Relaxed structures: Ir2CoZn

Films of Ir2CoZn with (100) faces were cut to different thicknesses. Each has the bulk's composition, and bare surfaces. The in-plane lattice was held at the bulk's, and all atoms relaxed.

The (100) surface of Ir2CoZn (I-4m2), 3.7 Å film, spin-polarized, relaxed in r2SCAN:
8
Lattice="7.5032 0 0 0 3.7134 0 0 0 14.8491" pbc="T T F"
Zn 6.565 0 5.606
Co 2.814 1.857 6.712
Ir 0.284 1.857 6.994
Ir 5.344 1.857 6.994
Ir 1.592 0 7.855
Ir 4.035 0 7.855
Co 6.565 0 8.137
Zn 2.814 1.857 9.243

The (100) surface of Ir2CoZn (I-4m2), 5.5 Å film, spin-polarized, relaxed in r2SCAN:
12
Lattice="7.5032 0 0 0 3.7134 0 0 0 16.6981" pbc="T T F"
Zn 5.667 0 6.377
Ir 1.853 0 6.545
Co 3.697 1.857 6.493
Ir 0.036 1.857 6.556
Ir 3.746 0 8.349
Co 7.492 0 8.349
Zn 1.877 1.857 8.349
Ir 5.649 1.857 8.349
Ir 0.036 1.857 10.142
Ir 1.853 0 10.153
Co 3.697 1.857 10.205
Zn 5.667 0 10.322

The (100) surface of Ir2CoZn (I-4m2), 7.4 Å film, spin-polarized, relaxed in r2SCAN:
16
Lattice="7.5032 0 0 0 3.7134 0 0 0 18.5472" pbc="T T F"
Zn 5.74 0 6.32
Ir 1.79 0 6.543
Ir 0.124 1.857 6.538
Co 3.605 1.857 6.553
Ir 3.74 0 8.189
Ir 5.648 1.857 8.202
Co 0.002 0 8.357
Zn 1.86 1.857 8.474
Zn 5.612 0 10.073
Co 3.753 1.857 10.19
Ir 1.897 0 10.345
Ir 7.492 1.857 10.358
Ir 3.876 0 12.009
Co 7.357 0 11.994
Ir 5.541 1.857 12.005
Zn 1.988 1.857 12.227

The (100) surface of Ir2CoZn (I-4m2), 9.2 Å film, spin-polarized, relaxed in r2SCAN:
20
Lattice="7.5032 0 0 0 3.7134 0 0 0 20.3963" pbc="T T F"
Zn 5.752 0 6.352
Ir 1.813 0 6.537
Ir 0.121 1.857 6.545
Co 3.562 1.857 6.511
Ir 3.779 0 8.223
Ir 5.636 1.857 8.235
Co 7.493 0 8.363
Zn 1.888 1.857 8.421
Ir 1.915 0 10.198
Zn 5.566 0 10.198
Co 3.772 1.857 10.198
Ir 7.444 1.857 10.198
Co 7.493 0 12.033
Zn 1.888 1.857 11.975
Ir 3.779 0 12.173
Ir 5.636 1.857 12.162
Ir 1.813 0 13.859
Ir 0.121 1.857 13.852
Co 3.562 1.857 13.885
Zn 5.752 0 14.044
